Relaxed structures: CaCN2

In CaCN2, a fraction x of the Ca atoms was replaced by Cd. Every composition used one cell of 12 atoms with 3 of these sites, and the atoms and the lattice relaxed.

CaCN2 (C2/m), relaxed in rev-vdW-DF2 (CP2K):
{"group": "C2/m", "cell": {"a": 6.393, "b": 3.691, "c": 5.395, "beta": 113.25}, "sites": [["C", "2d", 0, 0.5, 0.5], ["Ca", "2a", 0, 0, 0], ["N", "4i", 0.0838, 0.5, 0.7509]]}

Ca2CdC3N6 (C2/m), relaxed in rev-vdW-DF2 (CP2K):
{"group": "C2/m", "cell": {"a": 6.317, "b": 10.917, "c": 5.373, "beta": 112.89}, "sites": [["C", "2d", 0, 0.5, 0.5], ["C", "4h", 0, 0.1627, 0.5], ["Ca", "4g", 0, 0.333, 0], ["Cd", "2a", 0, 0, 0], ["N", "4i", 0.0876, 0.5, 0.7511], ["N", "8j", 0.0833, 0.1642, 0.7511]]}

CaCd2C3N6 (C2/m), relaxed in rev-vdW-DF2 (CP2K):
{"group": "C2/m", "cell": {"a": 6.252, "b": 10.809, "c": 5.335, "beta": 112.67}, "sites": [["C", "2d", 0, 0.5, 0.5], ["C", "4h", 0, 0.1714, 0.5], ["Ca", "2a", 0, 0, 0], ["Cd", "4g", 0, 0.3338, 0], ["N", "4i", 0.0816, 0.5, 0.7525], ["N", "8j", 0.0878, 0.1701, 0.7525]]}

CdCN2 (C2/m), relaxed in rev-vdW-DF2 (CP2K):
{"group": "C2/m", "cell": {"a": 6.206, "b": 3.583, "c": 5.295, "beta": 113.04}, "sites": [["C", "2d", 0, 0.5, 0.5], ["Cd", "2a", 0, 0, 0], ["N", "4i", 0.0847, 0.5, 0.7552]]}
